Crystal record: Mg2In2O5 (C2/m)

This crystal was modelled from Mg2B2O5 (P-1) by replacing B by In.

Method
We optimised the atoms and lattice with plane-wave PBE in VASP, keeping the symmetry. We then ran the hybrid PBE0@PBE (GPAW) on the result. For comparison we relaxed it with the machine-learned potential SevenNet-l3i5+D3(BJ).

Computing times, on virtual CPUs of a shared server
Method | k-points | One run
PBE (VASP) | 6×3×2 | not given
r2SCAN (VASP) | 6×3×2 | not given
PBE0@PBE (GPAW) | 4×2×1 | 4.1 min on 4 CPUs
SevenNet-l3i5+D3(BJ) | n/a | 2.4 s on 1 CPU
One run is the wall time to compute the 18-atom cell from scratch, at fixed geometry with those k-points, plus any analysis of its bands, orbitals and charges, which differs between methods.

An atom moved by 1.3 Å as the cell relaxed, so its bonds may not be those that it was built with. The cell's proportions changed by 31% as it relaxed.

Structure
The crystal is monoclinic (C2/m). Its primitive cell in extended XYZ format, in Å:
18
Lattice="3.1477 -0.3268 -0.0709 -0.8716 6.8676 0.3074 0.0159 -2.0819 10.2948" pbc="T T T"
In 0.261 2.269 1.148
In 2.031 2.19 9.383
In 0.595 4.192 7.096
In 1.697 0.267 3.435
O 0.605 5.061 3.525
O 1.687 -0.602 7.006
O 0.235 1.218 4.816
O 2.057 3.241 5.715
O 0.079 0.334 1.95
O 2.213 4.125 8.581
O 0.48 4.469 0.697
O 1.812 -0.01 9.834
O 1.923 2.608 2.662
O 0.369 1.851 7.87
Mg 0.152 -0.34 8.326
Mg 2.14 4.799 2.205
Mg 1.86 1.222 6.289
Mg 0.432 3.237 4.242

Properties
Band gap (eV): PBE gives 1.75, PBE0@PBE gives 4.07
Formation energy (eV/atom): PBE gives −2.000, SevenNet-l3i5+D3(BJ) gives −2.074
Volume per atom (Å³): PBE gives 12.31, SevenNet-l3i5+D3(BJ) gives 11.99
Bulk modulus (GPa): SevenNet-l3i5+D3(BJ) gives 121

In PBE the gap is direct; the valence edge is mainly O p; the conduction edge is mainly In s and O s.

Stability
At 0 K, SevenNet-l3i5+D3(BJ) finds no imaginary vibration in a supercell of 36 atoms.